Trigonal KMgSbBr6 from first principles

KMgSbBr6 was modelled from KMgSbCl6 (P312) by replacing Cl by Br.

We optimised the atoms and lattice with plane-wave HSE06 in our DFT code, keeping the symmetry. For comparison we relaxed it with r2SCAN (our DFT code), the machine-learned potential PET-OMat-S and SCAN (VASP).

Computing times, on virtual CPUs of a shared AMD EPYC server
Method | k-points | One run
HSE06 (our DFT code) | 3×3×3 | 2.1 min on 1 CPU
r2SCAN (our DFT code) | 4×4×4 | 62 s on 1 CPU
SCAN (VASP) | 4×4×4 | not given
OFR2 (VASP) | 4×4×4 | not given
PET-OMat-S | n/a | under 1 s on 1 CPU
One run is the wall time to compute the 9-atom cell from scratch, at fixed geometry with those k-points, plus any analysis of its bands, orbitals and charges, which differs between methods. Semilocal runs correct the energies, forces and stresses of HSE06 (our DFT code) for a coarse k-mesh, and a single run's time leaves them out.

Spin-orbit coupling is left out of the properties listed below, though the crystal holds Sb. The formation energy's elemental references include the Br2 molecule.

Property | Method and value
Band gap (eV) | HSE06 gives 3.76, r2SCAN gives 3.29, SCAN gives 3.20
Formation energy (eV/atom) | HSE06 gives −1.317, r2SCAN gives −1.436, PET-OMat-S gives −1.324, SCAN gives −1.425
Volume per atom (Å³) | HSE06 gives 35.72, r2SCAN gives 34.84, PET-OMat-S gives 36.53, SCAN gives 34.25
Bulk modulus (GPa) | HSE06 gives 13, r2SCAN gives 15, PET-OMat-S gives 12
Shear modulus (GPa) | HSE06 gives 6, r2SCAN gives 6, PET-OMat-S gives 5
Debye temperature from elasticity (K) | HSE06 gives 129, r2SCAN gives 136, PET-OMat-S gives 122

In HSE06 the gap is nearly direct.

At 0 K, PBEsol in our DFT code finds no imaginary vibration at the zone centre.

data_KMgSbBr6
_symmetry_space_group_name_H-M 'P312'
_symmetry_Int_Tables_number 149
_cell_length_a 7.116
_cell_length_b 7.116
_cell_length_c 7.332
_cell_angle_alpha 90
_cell_angle_beta 90
_cell_angle_gamma 120
loop_
_atom_site_label
_atom_site_fract_x
_atom_site_fract_y
_atom_site_fract_z
Mg1 0.3333 0.6667 0.5
Br1 0.0135 0.375 0.2858
K1 0 0 0
Sb1 0.6667 0.3333 0.5

K has 6 Br at 3.36 Å; Mg has 6 Br at 2.69 Å; Sb has 6 Br at 2.81 Å.